Relaxed structures: TiCo2Al2

Biaxial strain was applied to TiCo2Al2 in the (001) plane. Positive strain is tensile. Indices refer to the conventional cell of the ordered crystal (I4/mmm). The atoms and the rest of the lattice relaxed, so that the only stress is the imposed one.

TiCo2Al2 (I4/mmm), -1% biaxial strain in the (001) plane, spin-polarized, relaxed in PBE (VASP):
{"group": "I4/mmm", "cell": {"a": 2.762, "c": 17.482}, "sites": [["Al", "4e", 0, 0, 0.3809], ["Co", "4e", 0, 0, 0.2089], ["Ti", "2a", 0, 0, 0]]}

TiCo2Al2 (I4/mmm), +1% biaxial strain in the (001) plane, spin-polarized, relaxed in PBE (VASP):
{"group": "I4/mmm", "cell": {"a": 2.818, "c": 16.958}, "sites": [["Al", "4e", 0, 0, 0.3801], ["Co", "4e", 0, 0, 0.2089], ["Ti", "2a", 0, 0, 0]]}

TiCo2Al2 (I4/mmm), +2% biaxial strain in the (001) plane, spin-polarized, relaxed in PBE (VASP):
{"group": "I4/mmm", "cell": {"a": 2.846, "c": 16.701}, "sites": [["Al", "4e", 0, 0, 0.3797], ["Co", "4e", 0, 0, 0.2089], ["Ti", "2a", 0, 0, 0]]}

TiCo2Al2 (I4/mmm), +2% biaxial strain in the (001) plane, other dimensions held, spin-polarized, relaxed in PBE (VASP):
{"group": "I4/mmm", "cell": {"a": 2.846, "c": 17.222}, "sites": [["Al", "4e", 0, 0, 0.3795], ["Co", "4e", 0, 0, 0.2094], ["Ti", "2a", 0, 0, 0]]}
